Relaxed structures: CdS

Biaxial strain was applied to CdS in the (0001) plane. Positive strain is tensile. The atoms and the rest of the lattice relaxed, so that the only stress is the imposed one.

CdS (P3m1), -3% biaxial strain in the (0001) plane, relaxed in r2SCAN (VASP):
{"group": "P3m1", "cell": {"a": 4.037, "c": 34.897}, "sites": [["Cd", "1a", 0, 0, 0.0013], ["Cd", "1a", 0, 0, 0.3013], ["Cd", "1a", 0, 0, 0.6013], ["Cd", "1b", "1/3", "2/3", 0.1013], ["Cd", "1b", "1/3", "2/3", 0.4013], ["Cd", "1b", "1/3", "2/3", 0.7013], ["Cd", "1b", "1/3", "2/3", 0.9013], ["Cd", "1c", "2/3", "1/3", 0.2013], ["Cd", "1c", "2/3", "1/3", 0.5013], ["Cd", "1c", "2/3", "1/3", 0.8013], ["S", "1a", 0, 0, 0.0737], ["S", "1a", 0, 0, 0.3737], ["S", "1a", 0, 0, 0.6737], ["S", "1b", "1/3", "2/3", 0.1737], ["S", "1b", "1/3", "2/3", 0.4737], ["S", "1b", "1/3", "2/3", 0.7737], ["S", "1b", "1/3", "2/3", 0.9737], ["S", "1c", "2/3", "1/3", 0.2737], ["S", "1c", "2/3", "1/3", 0.5737], ["S", "1c", "2/3", "1/3", 0.8738]]}

CdS (P3m1), -3% biaxial strain in the (0001) plane, relaxed in PBEsol (VASP):
{"group": "P3m1", "cell": {"a": 4.002, "c": 34.606}, "sites": [["Cd", "1a", 0, 0, 0.0013], ["Cd", "1a", 0, 0, 0.3013], ["Cd", "1a", 0, 0, 0.6013], ["Cd", "1b", "1/3", "2/3", 0.1013], ["Cd", "1b", "1/3", "2/3", 0.4013], ["Cd", "1b", "1/3", "2/3", 0.7013], ["Cd", "1b", "1/3", "2/3", 0.9013], ["Cd", "1c", "2/3", "1/3", 0.2013], ["Cd", "1c", "2/3", "1/3", 0.5013], ["Cd", "1c", "2/3", "1/3", 0.8013], ["S", "1a", 0, 0, 0.0737], ["S", "1a", 0, 0, 0.3737], ["S", "1a", 0, 0, 0.6737], ["S", "1b", "1/3", "2/3", 0.1737], ["S", "1b", "1/3", "2/3", 0.4737], ["S", "1b", "1/3", "2/3", 0.7737], ["S", "1b", "1/3", "2/3", 0.9737], ["S", "1c", "2/3", "1/3", 0.2737], ["S", "1c", "2/3", "1/3", 0.5737], ["S", "1c", "2/3", "1/3", 0.8738]]}

CdS (P3m1), -1.5% biaxial strain in the (0001) plane, relaxed in r2SCAN (VASP):
{"group": "P3m1", "cell": {"a": 4.099, "c": 34.42}, "sites": [["Cd", "1a", 0, 0, 0.0007], ["Cd", "1a", 0, 0, 0.3006], ["Cd", "1a", 0, 0, 0.6006], ["Cd", "1b", "1/3", "2/3", 0.1006], ["Cd", "1b", "1/3", "2/3", 0.4006], ["Cd", "1b", "1/3", "2/3", 0.7006], ["Cd", "1b", "1/3", "2/3", 0.9006], ["Cd", "1c", "2/3", "1/3", 0.2006], ["Cd", "1c", "2/3", "1/3", 0.5006], ["Cd", "1c", "2/3", "1/3", 0.8007], ["S", "1a", 0, 0, 0.0744], ["S", "1a", 0, 0, 0.3744], ["S", "1a", 0, 0, 0.6744], ["S", "1b", "1/3", "2/3", 0.1743], ["S", "1b", "1/3", "2/3", 0.4744], ["S", "1b", "1/3", "2/3", 0.7744], ["S", "1b", "1/3", "2/3", 0.9744], ["S", "1c", "2/3", "1/3", 0.2743], ["S", "1c", "2/3", "1/3", 0.5744], ["S", "1c", "2/3", "1/3", 0.8744]]}

CdS (P3m1), -1.5% biaxial strain in the (0001) plane, relaxed in PBEsol (VASP):
{"group": "P3m1", "cell": {"a": 4.064, "c": 34.127}, "sites": [["Cd", "1a", 0, 0, 0.0006], ["Cd", "1a", 0, 0, 0.3006], ["Cd", "1a", 0, 0, 0.6006], ["Cd", "1b", "1/3", "2/3", 0.1006], ["Cd", "1b", "1/3", "2/3", 0.4006], ["Cd", "1b", "1/3", "2/3", 0.7006], ["Cd", "1b", "1/3", "2/3", 0.9006], ["Cd", "1c", "2/3", "1/3", 0.2006], ["Cd", "1c", "2/3", "1/3", 0.5006], ["Cd", "1c", "2/3", "1/3", 0.8007], ["S", "1a", 0, 0, 0.0744], ["S", "1a", 0, 0, 0.3744], ["S", "1a", 0, 0, 0.6744], ["S", "1b", "1/3", "2/3", 0.1743], ["S", "1b", "1/3", "2/3", 0.4744], ["S", "1b", "1/3", "2/3", 0.7744], ["S", "1b", "1/3", "2/3", 0.9744], ["S", "1c", "2/3", "1/3", 0.2743], ["S", "1c", "2/3", "1/3", 0.5744], ["S", "1c", "2/3", "1/3", 0.8744]]}

CdS (P3m1), +1.5% biaxial strain in the (0001) plane, relaxed in r2SCAN (VASP):
{"group": "P3m1", "cell": {"a": 4.224, "c": 33.477}, "sites": [["Cd", "1a", 0, 0, 0.2993], ["Cd", "1a", 0, 0, 0.5994], ["Cd", "1a", 0, 0, 0.9994], ["Cd", "1b", "1/3", "2/3", 0.0992], ["Cd", "1b", "1/3", "2/3", 0.3993], ["Cd", "1b", "1/3", "2/3", 0.6994], ["Cd", "1b", "1/3", "2/3", 0.8993], ["Cd", "1c", "2/3", "1/3", 0.1992], ["Cd", "1c", "2/3", "1/3", 0.4993], ["Cd", "1c", "2/3", "1/3", 0.7995], ["S", "1a", 0, 0, 0.0757], ["S", "1a", 0, 0, 0.3756], ["S", "1a", 0, 0, 0.6757], ["S", "1b", "1/3", "2/3", 0.1756], ["S", "1b", "1/3", "2/3", 0.4757], ["S", "1b", "1/3", "2/3", 0.7757], ["S", "1b", "1/3", "2/3", 0.9757], ["S", "1c", "2/3", "1/3", 0.2756], ["S", "1c", "2/3", "1/3", 0.5757], ["S", "1c", "2/3", "1/3", 0.8758]]}

CdS (P3m1), +1.5% biaxial strain in the (0001) plane, relaxed in PBEsol (VASP):
{"group": "P3m1", "cell": {"a": 4.187, "c": 33.2}, "sites": [["Cd", "1a", 0, 0, 0.2993], ["Cd", "1a", 0, 0, 0.5994], ["Cd", "1a", 0, 0, 0.9994], ["Cd", "1b", "1/3", "2/3", 0.0993], ["Cd", "1b", "1/3", "2/3", 0.3993], ["Cd", "1b", "1/3", "2/3", 0.6994], ["Cd", "1b", "1/3", "2/3", 0.8993], ["Cd", "1c", "2/3", "1/3", 0.1993], ["Cd", "1c", "2/3", "1/3", 0.4993], ["Cd", "1c", "2/3", "1/3", 0.7994], ["S", "1a", 0, 0, 0.0757], ["S", "1a", 0, 0, 0.3756], ["S", "1a", 0, 0, 0.6757], ["S", "1b", "1/3", "2/3", 0.1756], ["S", "1b", "1/3", "2/3", 0.4757], ["S", "1b", "1/3", "2/3", 0.7757], ["S", "1b", "1/3", "2/3", 0.9756], ["S", "1c", "2/3", "1/3", 0.2756], ["S", "1c", "2/3", "1/3", 0.5757], ["S", "1c", "2/3", "1/3", 0.8758]]}

CdS (P3m1), +3% biaxial strain in the (0001) plane, relaxed in r2SCAN (VASP):
{"group": "P3m1", "cell": {"a": 4.287, "c": 33.011}, "sites": [["Cd", "1a", 0, 0, 0.2986], ["Cd", "1a", 0, 0, 0.5988], ["Cd", "1a", 0, 0, 0.9988], ["Cd", "1b", "1/3", "2/3", 0.0986], ["Cd", "1b", "1/3", "2/3", 0.3987], ["Cd", "1b", "1/3", "2/3", 0.6988], ["Cd", "1b", "1/3", "2/3", 0.8986], ["Cd", "1c", "2/3", "1/3", 0.1986], ["Cd", "1c", "2/3", "1/3", 0.4987], ["Cd", "1c", "2/3", "1/3", 0.7989], ["S", "1a", 0, 0, 0.0763], ["S", "1a", 0, 0, 0.3762], ["S", "1a", 0, 0, 0.6764], ["S", "1b", "1/3", "2/3", 0.1762], ["S", "1b", "1/3", "2/3", 0.4763], ["S", "1b", "1/3", "2/3", 0.7764], ["S", "1b", "1/3", "2/3", 0.9763], ["S", "1c", "2/3", "1/3", 0.2762], ["S", "1c", "2/3", "1/3", 0.5763], ["S", "1c", "2/3", "1/3", 0.8764]]}

CdS (P3m1), +3% biaxial strain in the (0001) plane, relaxed in PBEsol (VASP):
{"group": "P3m1", "cell": {"a": 4.249, "c": 32.746}, "sites": [["Cd", "1a", 0, 0, 0.2986], ["Cd", "1a", 0, 0, 0.5988], ["Cd", "1a", 0, 0, 0.9988], ["Cd", "1b", "1/3", "2/3", 0.0986], ["Cd", "1b", "1/3", "2/3", 0.3987], ["Cd", "1b", "1/3", "2/3", 0.6988], ["Cd", "1b", "1/3", "2/3", 0.8987], ["Cd", "1c", "2/3", "1/3", 0.1986], ["Cd", "1c", "2/3", "1/3", 0.4987], ["Cd", "1c", "2/3", "1/3", 0.7989], ["S", "1a", 0, 0, 0.0763], ["S", "1a", 0, 0, 0.3762], ["S", "1a", 0, 0, 0.6763], ["S", "1b", "1/3", "2/3", 0.1762], ["S", "1b", "1/3", "2/3", 0.4762], ["S", "1b", "1/3", "2/3", 0.7764], ["S", "1b", "1/3", "2/3", 0.9763], ["S", "1c", "2/3", "1/3", 0.2762], ["S", "1c", "2/3", "1/3", 0.5763], ["S", "1c", "2/3", "1/3", 0.8764]]}

CdS (P3m1), +3% biaxial strain in the (0001) plane, other dimensions held, relaxed in r2SCAN (VASP):
{"group": "P3m1", "cell": {"a": 4.287, "c": 33.948}, "sites": [["Cd", "1a", 0, 0, 0.2993], ["Cd", "1a", 0, 0, 0.5995], ["Cd", "1a", 0, 0, 0.9994], ["Cd", "1b", "1/3", "2/3", 0.0992], ["Cd", "1b", "1/3", "2/3", 0.3994], ["Cd", "1b", "1/3", "2/3", 0.6995], ["Cd", "1b", "1/3", "2/3", 0.8994], ["Cd", "1c", "2/3", "1/3", 0.1993], ["Cd", "1c", "2/3", "1/3", 0.4994], ["Cd", "1c", "2/3", "1/3", 0.7996], ["S", "1a", 0, 0, 0.0756], ["S", "1a", 0, 0, 0.3755], ["S", "1a", 0, 0, 0.6757], ["S", "1b", "1/3", "2/3", 0.1755], ["S", "1b", "1/3", "2/3", 0.4756], ["S", "1b", "1/3", "2/3", 0.7757], ["S", "1b", "1/3", "2/3", 0.9756], ["S", "1c", "2/3", "1/3", 0.2755], ["S", "1c", "2/3", "1/3", 0.5756], ["S", "1c", "2/3", "1/3", 0.8758]]}

CdS (P3m1), +3% biaxial strain in the (0001) plane, other dimensions held, relaxed in PBEsol (VASP):
{"group": "P3m1", "cell": {"a": 4.249, "c": 33.661}, "sites": [["Cd", "1a", 0, 0, 0.2994], ["Cd", "1a", 0, 0, 0.5994], ["Cd", "1a", 0, 0, 0.9995], ["Cd", "1b", "1/3", "2/3", 0.0993], ["Cd", "1b", "1/3", "2/3", 0.3994], ["Cd", "1b", "1/3", "2/3", 0.6995], ["Cd", "1b", "1/3", "2/3", 0.8994], ["Cd", "1c", "2/3", "1/3", 0.1993], ["Cd", "1c", "2/3", "1/3", 0.4994], ["Cd", "1c", "2/3", "1/3", 0.7995], ["S", "1a", 0, 0, 0.0756], ["S", "1a", 0, 0, 0.3756], ["S", "1a", 0, 0, 0.6756], ["S", "1b", "1/3", "2/3", 0.1755], ["S", "1b", "1/3", "2/3", 0.4756], ["S", "1b", "1/3", "2/3", 0.7757], ["S", "1b", "1/3", "2/3", 0.9756], ["S", "1c", "2/3", "1/3", 0.2755], ["S", "1c", "2/3", "1/3", 0.5756], ["S", "1c", "2/3", "1/3", 0.8757]]}
